Sc3Si5 (P-62m)

The starting structure is a calculated one, made by putting other elements into a structure from the Materials Project or the Crystallography Open Database and relaxing it with the learned potential PET-OMat.

We optimised the atoms and lattice with plane-wave r2SCAN in our DFT code, keeping the symmetry. For comparison we relaxed it with the hybrid HSE06 (our DFT code).

Computing times, on virtual CPUs of a shared AMD EPYC server
Method | k-points | One run
r2SCAN (our DFT code) | 7×7×9 | 39 s on 1 CPU
MS0 (VASP) | 7×7×9 | not given
LAK (VASP) | 7×7×9 | not given
HSE06 (our DFT code) | 6×6×7 | 49 s on 4 CPUs
One run is the wall time to compute the 8-atom cell from scratch, at fixed geometry with those k-points, plus any analysis of its bands, orbitals and charges, which differs between methods.

The resistivity is only the part that phonons cause in a perfect, ordered crystal, by the Boltzmann equation with harmonic phonons and no thermal expansion. In tests, half of 74 compounds measured 1.1 to 2 times r2SCAN's value, or 1.2 to 2.1 times PBEsol's, in part from their defects. A quarter measured more, carbides often several times as much, and a few about a third less than was computed. The mean over directions is the inverse of the mean conductivity, and is near a polycrystal's value. HSE06 tends to make a metal's bands too wide and its moments too large, so a GGA is often nearer to measurement.

The crystal is hexagonal (P-62m). Its primitive cell in JSON:
{"lattice_angstrom": [[6.2994, 0.0, 0.0], [-3.1497, 5.4555, 0.0], [0.0, 0.0, 3.8857]], "species": ["Si", "Si", "Si", "Si", "Si", "Sc", "Sc", "Sc"], "fractional": [[0.3333, 0.6667, 0.5], [0.6667, 0.3333, 0.5], [0.7478, 0.0, 0.5], [0.2522, 0.2522, 0.5], [0.0, 0.7478, 0.5], [0.3587, 0.0, 0.0], [0.6413, 0.6413, 0.0], [0.0, 0.3587, 0.0]]}

Property | r2SCAN | HSE06
Formation energy (eV/atom) | −0.641 | −0.645
Volume per atom (Å³) | 16.69 | 16.62
Resistivity from phonons at 300 K (mean over directions), in μΩ cm | 41.3 | n/a
Bulk modulus (GPa) | n/a | 105

It has no band gap in r2SCAN, and the states at the Fermi level are mainly Sc d and Si p. It has none in HSE06 either. MS0 in the program VASP disagrees on the formation energy, giving −0.451 eV/atom.

At 0 K, r2SCAN finds no imaginary vibration in a supercell of 96 atoms.